Relaxed structures: Sr4MgZn3

In Sr4MgZn3, one Sr atom in 16 (next to 7 Zn) was replaced by Ca or Zr. All runs used one cell of 32 atoms, in which the atoms and the lattice relaxed.

Sr4MgZn3 (Pmm2), relaxed in r2SCAN:
{"group": "Pmm2", "cell": {"a": 4.713, "b": 4.73, "c": 11.972}, "sites": [["Mg", "1c", 0.5, 0, 0.3095], ["Sr", "1a", 0, 0, 0.5227], ["Sr", "1b", 0, 0.5, 0.2131], ["Sr", "1c", 0.5, 0, 0.9978], ["Sr", "1d", 0.5, 0.5, 0.7248], ["Zn", "1a", 0, 0, 0.8119], ["Zn", "1b", 0, 0.5, 0.9132], ["Zn", "1d", 0.5, 0.5, 0.4325]]}

Sr4MgZn3 (Pmm2), relaxed in PBEsol:
{"group": "Pmm2", "cell": {"a": 4.557, "b": 4.684, "c": 11.952}, "sites": [["Mg", "1a", 0, 0, 0.308], ["Sr", "1a", 0, 0, 0.9981], ["Sr", "1b", 0, 0.5, 0.7253], ["Sr", "1c", 0.5, 0, 0.5236], ["Sr", "1d", 0.5, 0.5, 0.211], ["Zn", "1b", 0, 0.5, 0.4336], ["Zn", "1c", 0.5, 0, 0.8095], ["Zn", "1d", 0.5, 0.5, 0.9163]]}

Sr4MgZn3 (Pmm2), relaxed in HSE06:
{"group": "Pmm2", "cell": {"a": 4.631, "b": 4.832, "c": 12.327}, "sites": [["Mg", "1a", 0, 0, 0.3074], ["Sr", "1a", 0, 0, 0.9997], ["Sr", "1b", 0, 0.5, 0.7252], ["Sr", "1c", 0.5, 0, 0.5216], ["Sr", "1d", 0.5, 0.5, 0.2131], ["Zn", "1b", 0, 0.5, 0.4318], ["Zn", "1c", 0.5, 0, 0.8094], ["Zn", "1d", 0.5, 0.5, 0.9173]]}

Ca substituting for Sr (next to 7 Zn) in Sr4MgZn3 (Pmm2), 1 in 16, relaxed in r2SCAN:
{"group": "Fmm2", "cell": {"a": 9.351, "b": 18.879, "c": 23.922}, "sites": [["Ca", "4a", 0, 0, 0.0101], ["Mg", "8c", 0, 0.1245, 0.2207], ["Mg", "8c", 0, 0.1248, 0.7192], ["Sr", "4a", 0, 0, 0.5123], ["Sr", "8b", 0.25, 0.25, 0.2683], ["Sr", "8c", 0, 0.125, 0.8763], ["Sr", "8c", 0, 0.1253, 0.3772], ["Sr", "8c", 0, 0.2499, 0.5131], ["Sr", "8d", 0.2498, 0, 0.769], ["Sr", "16e", 0.2466, 0.1232, 0.1124], ["Zn", "4a", 0, 0, 0.1564], ["Zn", "4a", 0, 0, 0.6581], ["Zn", "8b", 0.25, 0.25, 0.4188], ["Zn", "8c", 0, 0.2498, 0.1587], ["Zn", "8d", 0.2442, 0, 0.9199], ["Zn", "16e", 0.2462, 0.1238, 0.97]]}

Ca substituting for Sr (next to 7 Zn) in Sr4MgZn3 (Pmm2), 1 in 16, relaxed in PBEsol:
{"group": "Fmm2", "cell": {"a": 9.04, "b": 18.697, "c": 23.908}, "sites": [["Ca", "4a", 0, 0, 0.9898], ["Mg", "8c", 0, 0.1246, 0.7788], ["Mg", "8c", 0, 0.1247, 0.2801], ["Sr", "4a", 0, 0, 0.488], ["Sr", "8b", 0.25, 0.25, 0.2305], ["Sr", "8c", 0, 0.1251, 0.124], ["Sr", "8c", 0, 0.1253, 0.623], ["Sr", "8c", 0, 0.2492, 0.4872], ["Sr", "8d", 0.25, 0, 0.2298], ["Sr", "16e", 0.2465, 0.1231, 0.8881], ["Zn", "4a", 0, 0, 0.3425], ["Zn", "4a", 0, 0, 0.8436], ["Zn", "8b", 0.25, 0.25, 0.0828], ["Zn", "8c", 0, 0.25, 0.342], ["Zn", "8d", 0.244, 0, 0.0819], ["Zn", "16e", 0.245, 0.1237, 0.0287]]}

Ca substituting for Sr (next to 7 Zn) in Sr4MgZn3 (Pmm2), 1 in 16, relaxed in HSE06:
{"group": "Fmm2", "cell": {"a": 9.192, "b": 19.274, "c": 24.632}, "sites": [["Ca", "4a", 0, 0, 0.9893], ["Mg", "8c", 0, 0.1249, 0.2799], ["Mg", "8c", 0, 0.1249, 0.7786], ["Sr", "4a", 0, 0, 0.4879], ["Sr", "8b", 0.25, 0.25, 0.2315], ["Sr", "8c", 0, 0.125, 0.1247], ["Sr", "8c", 0, 0.1251, 0.6239], ["Sr", "8c", 0, 0.2491, 0.4871], ["Sr", "8d", 0.2498, 0, 0.2312], ["Sr", "16e", 0.2466, 0.1231, 0.8871], ["Zn", "4a", 0, 0, 0.3414], ["Zn", "4a", 0, 0, 0.8423], ["Zn", "8b", 0.25, 0.25, 0.0833], ["Zn", "8c", 0, 0.25, 0.3412], ["Zn", "8d", 0.2438, 0, 0.0823], ["Zn", "16e", 0.245, 0.1236, 0.0286]]}

Zr substituting for Sr (next to 7 Zn) in Sr4MgZn3 (Pmm2), 1 in 16, relaxed in r2SCAN:
{"group": "Fmm2", "cell": {"a": 8.758, "b": 18.791, "c": 25.088}, "sites": [["Mg", "8c", 0, 0.1225, 0.2846], ["Mg", "8c", 0, 0.1276, 0.7794], ["Sr", "4a", 0, 0, 0.4905], ["Sr", "8b", 0.25, 0.25, 0.2311], ["Sr", "8c", 0, 0.1256, 0.6181], ["Sr", "8c", 0, 0.1278, 0.1261], ["Sr", "8c", 0, 0.2446, 0.4856], ["Sr", "8d", 0.246, 0, 0.7275], ["Sr", "16e", 0.235, 0.1166, 0.8911], ["Zn", "4a", 0, 0, 0.346], ["Zn", "4a", 0, 0, 0.834], ["Zn", "8b", 0.25, 0.25, 0.0789], ["Zn", "8c", 0, 0.2484, 0.3435], ["Zn", "8d", 0.2284, 0, 0.0822], ["Zn", "16e", 0.213, 0.1184, 0.0242], ["Zr", "4a", 0, 0, 0.0054]]}

Zr substituting for Sr (next to 7 Zn) in Sr4MgZn3 (Pmm2), 1 in 16, relaxed in PBEsol:
{"group": "Fmm2", "cell": {"a": 8.232, "b": 18.728, "c": 25.227}, "sites": [["Mg", "8c", 0, 0.1232, 0.2841], ["Mg", "8c", 0, 0.1244, 0.7811], ["Sr", "4a", 0, 0, 0.4908], ["Sr", "8b", 0.25, 0.25, 0.2298], ["Sr", "8c", 0, 0.1213, 0.6176], ["Sr", "8c", 0, 0.1312, 0.1302], ["Sr", "8c", 0, 0.2388, 0.4881], ["Sr", "8d", 0.2488, 0, 0.7267], ["Sr", "16e", 0.2387, 0.1204, 0.8923], ["Zn", "4a", 0, 0, 0.3465], ["Zn", "4a", 0, 0, 0.845], ["Zn", "8b", 0.25, 0.25, 0.0824], ["Zn", "8c", 0, 0.2484, 0.3439], ["Zn", "8d", 0.1954, 0, 0.0782], ["Zn", "16e", 0.1908, 0.1182, 0.0222], ["Zr", "4a", 0, 0, 0.987]]}

Zr substituting for Sr (next to 7 Zn) in Sr4MgZn3 (Pmm2), 1 in 16, relaxed in HSE06:
{"group": "Fmm2", "cell": {"a": 8.638, "b": 19.093, "c": 25.685}, "sites": [["Mg", "8c", 0, 0.123, 0.716], ["Mg", "8c", 0, 0.1271, 0.2199], ["Sr", "4a", 0, 0, 0.5085], ["Sr", "8b", 0.25, 0.25, 0.2692], ["Sr", "8c", 0, 0.1239, 0.3806], ["Sr", "8c", 0, 0.1286, 0.8716], ["Sr", "8c", 0, 0.2411, 0.5135], ["Sr", "8d", 0.2463, 0, 0.2714], ["Sr", "16e", 0.2354, 0.1171, 0.1086], ["Zn", "4a", 0, 0, 0.1633], ["Zn", "4a", 0, 0, 0.6546], ["Zn", "8b", 0.25, 0.25, 0.42], ["Zn", "8c", 0, 0.2478, 0.6566], ["Zn", "8d", 0.2128, 0, 0.9197], ["Zn", "16e", 0.198, 0.1184, 0.9771], ["Zr", "4a", 0, 0, 0.0029]]}
